Crystal record: Hf2InGa (P4/mmm)

Hf2InGa was built from Ti2InGa (P4/mmm) by replacing Ti by Hf.

Structure relaxed by r2SCAN in our DFT code. Relaxed separately: the hybrid HSE06 (our DFT code), PBEsol (our DFT code) and the machine-learned potential PET-OMat-S.

Computing times, on virtual CPUs of a shared AMD EPYC server
Method | k-points | One run
r2SCAN (our DFT code) | 12×12×5 | 37 s on 1 CPU
r2SCAN (VASP) | 12×12×5 | not given
PBEsol (our DFT code) | 12×12×5 | 22 s on 1 CPU
r2SCAN+SOC (VASP) | 12×12×5 | not given
r2SCAN-L (VASP) | 12×12×5 | not given
MS2 (VASP) | 12×12×5 | not given
HSE06 (our DFT code) | 10×10×4 | 30 s on 4 CPUs
HISS (our DFT code) | 10×10×4 | 41 s on 4 CPUs
PET-OMat-S | n/a | under 1 s on 1 CPU
One run is the wall time to compute the 4-atom cell from scratch, at fixed geometry with those k-points, plus any analysis of its bands, orbitals and charges, which differs between methods.

The Fermi velocity is from interpolated bands, which at times puts it 10 to 20% too low. HSE06 tends to make a metal's bands too wide and its moments too large, so a GGA is often nearer to measurement. The density of states is a broadened average over interpolated bands, and can be 20% or more from the value at the Fermi level itself.

The crystal is tetragonal (P4/mmm). Its primitive cell in fractional coordinates:
a, b, c = 3.047, 3.047, 8.476 Å; α, β, γ = 90°, 90°, 90°
Hf 0 0 0.2737
Hf 0 0 0.7263
Ga 0.5 0.5 0.5
In 0.5 0.5 0

Property | r2SCAN | HSE06 | PBEsol | PET-OMat-S
Formation energy (eV/atom) | −0.365 | −0.350 | −0.354 | −0.292
Volume per atom (Å³) | 19.68 | 19.87 | 19.23 | 20.04
Bulk modulus (GPa) | n/a | 110 | 114 | 102
Density of states at E_F (states/eV per atom) | 0.60 | 0.46 | 0.67 | n/a
Shear modulus (GPa) | n/a | 62 | 57 | 50
Debye temperature from elasticity (K) | n/a | 286 | 273 | 258
Highest phonon at Γ (cm⁻¹) | 208 | 204 | 210 | 201
Mean Fermi velocity (10⁵ m/s) | 4.6 | 6.0 | 4.3 | n/a

It has no band gap in r2SCAN, and the states at the Fermi level are mainly Hf d. It has none in HSE06 or HISS either. With 16×16×6 k-points in place of 12×12×5, r2SCAN gives a mean Fermi velocity of 5.0 × 10⁵ m/s.

At 0 K, r2SCAN finds no imaginary vibration at the zone centre.